Relaxed structures: Si2CGe

One point defect at a time was put into Si2CGe: C-on-Ge antisite; Si-on-Ge antisite. The perfect cell has 28 atoms. Its lattice was held, and the atoms relaxed.

A neutral C-on-Ge antisite in Si2CGe (R3m), 28-atom cell, relaxed in PBE (VASP):
{"group": "R3", "cell": {"a": 9.085, "c": 17.962}, "sites": [["C", "3a", 0, 0, 0.4406], ["C", "3a", 0, 0, 0.9492], ["C", "9b", 0.0478, 0.8114, 0.6095], ["C", "9b", 0.1472, 0.4353, 0.953], ["Ge", "9b", 0.0521, 0.8083, 0.1159], ["Ge", "9b", 0.1458, 0.4241, 0.4503], ["Si", "3a", 0, 0, 0.0556], ["Si", "3a", 0, 0, 0.566], ["Si", "9b", 0.045, 0.8097, 0.2508], ["Si", "9b", 0.0558, 0.8177, 0.7177], ["Si", "9b", 0.141, 0.4297, 0.5856], ["Si", "9b", 0.166, 0.4603, 0.0633]]}

A neutral Si-on-Ge antisite in Si2CGe (R3m), 28-atom cell, relaxed in PBE (VASP):
{"group": "R3", "cell": {"a": 9.085, "c": 17.962}, "sites": [["C", "3a", 0, 0, 0.9476], ["C", "9b", 0.0478, 0.8098, 0.6137], ["C", "9b", 0.1429, 0.4288, 0.9474], ["Ge", "9b", 0.0494, 0.8098, 0.1174], ["Ge", "9b", 0.143, 0.4276, 0.4509], ["Si", "3a", 0, 0, 0.0542], ["Si", "3a", 0, 0, 0.4498], ["Si", "3a", 0, 0, 0.5818], ["Si", "9b", 0.0476, 0.8093, 0.2507], ["Si", "9b", 0.0487, 0.8101, 0.7204], ["Si", "9b", 0.1427, 0.4286, 0.5841], ["Si", "9b", 0.1461, 0.4335, 0.0542]]}
